Ag4Mg5In (P4/mmm)

This crystal was built from Ag4Zn5Al (P4/mmm) by replacing Zn by Mg, then replacing Al by In.

Method
PBEsol: plane-wave DFT (VASP), gave the structure
SCAN+rVV10: meta-GGA DFT (VASP), relaxed for itself

Computing times, on virtual CPUs of a shared AMD EPYC server
Method | k-points | One run
PBEsol (VASP) | 9×9×2 | 3.1 min on 1 CPU
r2SCAN (VASP) | 9×9×2 | 3.9 min on 2 CPUs
SCAN+rVV10 (VASP) | 9×9×2 | 3.7 min on 4 CPUs
One run is the wall time to compute the 10-atom cell from scratch, at fixed geometry with those k-points, plus any analysis of its bands, orbitals and charges, which differs between methods.

SCAN+rVV10 is the meta-GGA SCAN with nonlocal correlation for dispersion forces. The density of states is a broadened average over interpolated bands, and can be 20% or more from the value at the Fermi level itself.

Structure
The crystal is tetragonal (P4/mmm). Its primitive cell in JSON:
{"lattice_angstrom": [[3.2569, 0.0, 0.0], [0.0, 3.2569, 0.0], [0.0, 0.0, 17.6056]], "species": ["In", "Mg", "Mg", "Mg", "Mg", "Mg", "Ag", "Ag", "Ag", "Ag"], "fractional": [[0.0, 0.0, 0.5], [0.5, 0.5, 0.0], [0.5, 0.5, 0.188], [0.5, 0.5, 0.812], [0.5, 0.5, 0.3766], [0.5, 0.5, 0.6234], [0.0, 0.0, 0.0943], [0.0, 0.0, 0.9057], [0.0, 0.0, 0.2825], [0.0, 0.0, 0.7175]]}

Properties
Property | Method and value
Formation energy (eV/atom) | PBEsol gives −0.222, SCAN+rVV10 gives −0.268
Volume per atom (Å³) | PBEsol gives 18.67, SCAN+rVV10 gives 18.33
Density of states at E_F (states/eV per atom) | PBEsol gives 0.28, SCAN+rVV10 gives 0.26

It has no band gap in PBEsol. The machine-learned potential PET-MAD-S 1.6 has no result, as it relaxes the parent to another structure.